Relaxed structures: Sb2STe2

One point defect at a time was put into a sheet of Sb2STe2: S vacancy (3-fold site); S vacancy (6-fold site). The perfect cell has 40 atoms. Its lattice was held, and the atoms relaxed.

A sheet of Sb2STe2, relaxed in HSE06:
40
Lattice="8.2633 7.5119 0 -8.2633 7.5119 0 0 0 20.3172" pbc="T T F"
Te -4.132 5.096 6.352
Te 0 5.096 6.352
Te 4.132 5.096 6.352
Te 0 12.608 6.352
Te -6.197 8.808 6.798
Te -2.066 8.808 6.798
Te 2.066 8.808 6.798
Te 6.197 8.808 6.798
Sb -6.197 6.239 7.98
Sb -2.066 6.239 7.98
Sb 2.066 6.239 7.98
Sb 6.197 6.239 7.98
Sb 0 2.448 8.662
Sb -4.132 9.96 8.662
Sb 0 9.96 8.662
Sb 4.132 9.96 8.662
Te 0 0.09 10.254
Te -4.132 7.602 10.254
Te 0 7.602 10.254
Te 4.132 7.602 10.254
S -2.066 3.439 10.405
S 2.066 3.439 10.405
S -2.066 10.951 10.405
S 2.066 10.951 10.405
Sb -6.197 9.07 12.051
Sb -2.066 9.07 12.051
Sb 2.066 9.07 12.051
Sb 6.197 9.07 12.051
Sb -4.132 4.907 12.38
Sb 0 4.907 12.38
Sb 4.132 4.907 12.38
Sb 0 12.419 12.38
S 0 2.675 13.454
S -4.132 10.187 13.454
S 0 10.187 13.454
S 4.132 10.187 13.454
Te -6.197 6.055 13.973
Te -2.066 6.055 13.973
Te 2.066 6.055 13.973
Te 6.197 6.055 13.973

A neutral S vacancy (3-fold site) in a sheet of Sb2STe2, 40-atom cell, relaxed in HSE06 (doubtful: the cells may differ in a second way, such as a distortion that only some of them made, so their differences needn't come from the stated change):
39
Lattice="8.2633 7.5119 0 -8.2633 7.5119 0 0 0 20.3172" pbc="T T F"
Te 0.133 12.169 6.345
Te -4.051 4.938 6.351
Te 4.235 5.109 6.397
Te -6.385 8.494 6.411
Te 0.003 4.88 6.565
Te 1.997 8.481 6.584
Te -2.079 8.8 6.618
Te 6.176 8.863 6.634
Sb -6.166 6.08 7.801
Sb 0.012 9.935 8.104
Sb 2.065 6.193 8.247
Sb -0.013 2.378 8.272
Sb 6.055 6.059 8.344
Sb 4.286 10.06 8.343
Sb -3.964 10.178 8.255
Sb -1.986 5.917 8.394
S -2.124 3.729 9.737
S -2.263 11.334 9.651
Te 4.223 7.51 10.069
Te 0.083 7.225 10.298
Te -4.114 7.855 10.323
Te -8.185 7.546 10.45
S 1.785 3.661 10.745
S 2.043 11.237 10.722
Sb 0.126 4.915 12.117
Sb -6.429 9.041 12.21
Sb -2.333 8.96 12.229
Sb 6.391 8.661 12.295
Sb 4.183 4.995 12.403
Sb 0.369 11.886 12.445
Sb -4.085 5.24 12.509
Sb 2.227 9.623 12.575
S -3.91 10.296 13.607
S -0.101 2.263 13.654
S 4.156 10.605 13.768
Te -6.333 6.156 13.913
Te 2.033 5.867 13.953
Te 6.059 6.441 14.023
Te -2.284 6.797 14.062

A neutral S vacancy (3-fold site) in a sheet of Sb2STe2, 40-atom cell, relaxed in PBEsol:
39
Lattice="8.2387 7.1127 0 -8.2387 7.1127 0 0 0 20.3172" pbc="T T F"
Te -4.049 4.748 6.518
Te 4.1 4.745 6.54
Te -0.009 11.867 6.498
Te 0.005 4.72 6.551
Te 6.185 8.343 6.815
Te -6.179 8.357 6.788
Te -2.06 8.402 6.79
Te 2.073 8.395 6.778
Sb -6.177 5.873 8.199
Sb -2.008 5.884 8.299
Sb 2.027 5.896 8.275
Sb 6.133 5.87 8.349
Sb -0.015 9.61 8.506
Sb 4.171 9.591 8.531
Sb 0.001 2.418 8.648
Sb -4.118 9.618 8.556
S -2.096 10.646 10.21
S -2.029 3.529 10.255
S 2.03 3.524 10.306
Te -4.132 7.13 10.297
Te 4.104 7.13 10.292
Te 0.013 7.177 10.298
S 2.097 10.618 10.34
Te 0.025 14.127 10.301
Sb -4.091 4.573 12.128
Sb 0.028 4.62 12.122
Sb 4.111 4.604 12.137
Sb 6.213 8.362 12.13
Sb -2.165 8.451 12.091
Sb 2.038 8.594 12.141
Sb 0.073 11.417 12.11
Sb -6.238 8.407 12.151
S -0.001 2.401 13.504
S -4.142 9.485 13.49
S 4.147 9.501 13.487
Te -6.234 5.767 13.731
Te 6.252 5.8 13.731
Te 2.07 5.905 13.767
Te -2.06 5.954 13.762

A neutral S vacancy (3-fold site) in a sheet of Sb2STe2, 40-atom cell, relaxed in r2SCAN (doubtful: the cells may differ in a second way, such as a distortion that only some of them made, so their differences needn't come from the stated change):
39
Lattice="8.3208 7.3759 0 -8.3208 7.3759 0 0 0 20.3172" pbc="T T F"
Te -4.076 4.866 6.329
Te 4.245 4.967 6.42
Te -6.315 8.499 6.417
Te 0.062 12.125 6.369
Te -0.012 4.876 6.528
Te 2.064 8.468 6.573
Te -2.071 8.65 6.62
Te 6.248 8.68 6.634
Sb -6.183 6.058 7.798
Sb 2.062 6.151 8.226
Sb -0.031 9.836 8.204
Sb -0.034 2.416 8.333
Sb 4.301 9.883 8.315
Sb -4.007 9.967 8.271
Sb -1.989 5.905 8.402
Sb 6.127 5.971 8.367
S -2.184 11.092 9.719
S -2.074 3.679 9.775
Te 4.202 7.374 10.154
Te 0.062 7.236 10.252
Te -8.253 7.37 10.398
Te -4.163 7.586 10.382
S 1.859 3.606 10.694
S 2.056 11.027 10.673
Sb 0.117 4.768 12.147
Sb 6.378 8.542 12.228
Sb -6.428 8.839 12.185
Sb -2.355 8.712 12.285
Sb 4.199 4.881 12.395
Sb 0.345 11.666 12.395
Sb -4.112 4.995 12.511
Sb 2.15 9.278 12.456
S -0.1 2.354 13.585
S -4.009 10.013 13.65
S 4.12 10.165 13.73
Te -6.343 5.988 13.941
Te 2.041 5.794 13.956
Te 6.109 6.344 14.013
Te -2.235 6.493 14.093

A neutral S vacancy (6-fold site) in a sheet of Sb2STe2, 40-atom cell, relaxed in HSE06 (doubtful: the cells may differ in a second way, such as a distortion that only some of them made, so their differences needn't come from the stated change):
39
Lattice="8.2633 7.5119 0 -8.2633 7.5119 0 0 0 20.3172" pbc="T T F"
Te -4.094 4.729 6.116
Te -0.037 12.241 6.116
Te 2.066 8.578 6.328
Te -0.084 4.958 6.577
Te 4.215 4.958 6.577
Te -2.199 8.477 6.669
Te 6.331 8.477 6.669
Te -6.197 8.902 6.767
Sb 0.179 10.026 7.79
Sb 3.953 10.026 7.79
Sb 2.066 12.717 7.889
Sb 0.081 2.499 8.414
Sb 2.066 5.883 8.353
Sb -1.987 6.218 8.361
Sb 6.118 6.218 8.361
Sb -4.213 10.011 8.414
S 2.066 3.816 9.84
Te -0.087 7.348 10.206
Te 4.219 7.348 10.206
Te 0.059 0.167 10.37
Te -4.19 7.679 10.37
S -1.897 3.76 10.802
S -2.234 11.272 10.802
Sb -0.122 5.13 12.101
Sb 4.254 5.13 12.101
Sb -1.68 1.588 12.174
Sb -2.451 9.099 12.174
Sb -4.18 4.9 12.434
Sb -6.197 8.89 12.446
Sb 0.048 12.412 12.434
Sb 2.066 9.419 12.592
S 0.066 2.426 13.691
S -4.198 9.938 13.691
Te 2.066 6.954 13.808
Te -2.131 6.126 13.862
Te 6.262 6.126 13.862
S 0.215 10.424 13.888
S 3.917 10.424 13.888
Te -6.197 6.442 14.006

A neutral S vacancy (6-fold site) in a sheet of Sb2STe2, 40-atom cell, relaxed in PBEsol:
39
Lattice="8.2387 7.1127 0 -8.2387 7.1127 0 0 0 20.3172" pbc="T T F"
Te -4.087 4.768 6.413
Te -0.032 11.881 6.413
Te 0.009 4.747 6.575
Te 4.111 4.747 6.575
Te 2.06 8.31 6.716
Te -2.113 8.323 6.786
Te 6.232 8.323 6.786
Te -6.179 8.455 6.792
Sb -6.179 5.626 8.183
Sb -2.03 5.927 8.312
Sb 6.149 5.927 8.312
Sb 2.06 5.819 8.433
Sb 0.223 9.726 8.378
Sb 3.896 9.726 8.378
Sb 0.027 2.43 8.516
Sb -4.147 9.542 8.516
S 2.06 3.591 10.242
Te -0.015 7.205 10.24
Te 4.135 7.205 10.24
Te -4.162 7.062 10.293
Te 0.043 14.175 10.293
S -2.066 3.477 10.49
S -2.054 10.59 10.49
Sb -0.057 4.613 12.007
Sb 4.177 4.613 12.007
Sb -2.162 8.441 12.099
Sb 6.282 8.441 12.099
Sb -4.168 4.48 12.217
Sb -6.179 8.41 12.182
Sb 0.049 11.593 12.217
Sb 2.06 8.463 12.34
S 0.028 2.447 13.479
S -4.148 9.559 13.479
S 0.008 9.447 13.646
S 4.111 9.447 13.646
Te -2.165 5.729 13.748
Te 6.285 5.729 13.748
Te 2.06 6.029 13.776
Te -6.179 5.965 13.876

A neutral S vacancy (6-fold site) in a sheet of Sb2STe2, 40-atom cell, relaxed in r2SCAN (doubtful: the cells may differ in a second way, such as a distortion that only some of them made, so their differences needn't come from the stated change):
39
Lattice="8.3208 7.3759 0 -8.3208 7.3759 0 0 0 20.3172" pbc="T T F"
Te -4.143 4.796 6.174
Te -0.017 12.172 6.174
Te 2.08 8.504 6.404
Te -0.051 4.921 6.552
Te 4.211 4.921 6.552
Te -2.2 8.44 6.63
Te 6.36 8.44 6.63
Te -6.241 8.77 6.707
Sb 0.185 9.945 7.9
Sb 3.976 9.945 7.9
Sb 2.08 12.659 7.982
Sb -1.999 6.159 8.32
Sb 6.16 6.159 8.32
Sb 0.086 2.496 8.378
Sb 2.08 5.895 8.425
Sb -4.247 9.872 8.378
S 2.08 3.777 9.903
Te -0.088 7.319 10.2
Te 4.249 7.319 10.2
Te 0.08 0.096 10.356
Te -4.24 7.472 10.356
S -2.003 3.637 10.74
S -2.157 11.012 10.74
Sb -0.129 4.929 12.116
Sb 4.29 4.929 12.116
Sb -2.406 8.858 12.138
Sb 6.566 8.858 12.138
Sb -4.215 4.709 12.419
Sb -6.241 8.699 12.366
Sb 0.055 12.085 12.419
Sb 2.08 9.033 12.606
S 0.028 2.475 13.609
S -4.189 9.851 13.609
Te -2.165 5.923 13.887
Te 6.325 5.923 13.887
Te 2.08 6.577 13.913
S 0.204 10.067 13.886
S 3.957 10.067 13.886
Te -6.241 6.303 14.025
